Computed properties of Mo4GaAlC2 (P-6m2)

This crystal was built from Cr4GaAlC2 (P-6m2; itself made from Cr2AlC by substitution) by replacing Cr by Mo.

Method
PBEsol: plane-wave DFT (GPAW), gave the structure
MACE-MPA-0: machine-learned potential, relaxed for itself

Computing times, on virtual CPUs of a shared server
Method | k-points | One run
PBEsol (GPAW) | 14×14×3 | 2.3 min on 2 CPUs
MACE-MPA-0 | n/a | under 1 s on 1 CPU
One run is the wall time to compute the 8-atom cell from scratch, at fixed geometry with those k-points, plus any analysis of its bands, orbitals and charges, which differs between methods.

The density of states is a broadened average over interpolated bands, and can be 20% or more from the value at the Fermi level itself. The formation energy's elemental references include diamond-cubic C.

Structure
Hexagonal, P-6m2 (No. 187), with a = 3.007 Å, c = 13.299 Å
C 2g (0, 0, 0.2514)
Al 1e (2/3, 1/3, 0)
Mo 2h (1/3, 2/3, 0.1623), 2i (2/3, 1/3, 0.3405)
Ga 1d (1/3, 2/3, 1/2)

Stability
At 0 K, MACE-MPA-0 finds no imaginary vibration in a supercell of 32 atoms.

Properties
Formation energy (eV/atom): PBEsol gives −0.211, MACE-MPA-0 gives −0.178
Volume per atom (Å³): PBEsol gives 13.02, MACE-MPA-0 gives 13.26
Bulk modulus (GPa): MACE-MPA-0 gives 182
Density of states at E_F (states/eV per atom): PBEsol gives 0.55

It has no band gap in PBEsol, and the states at the Fermi level are mainly Mo d.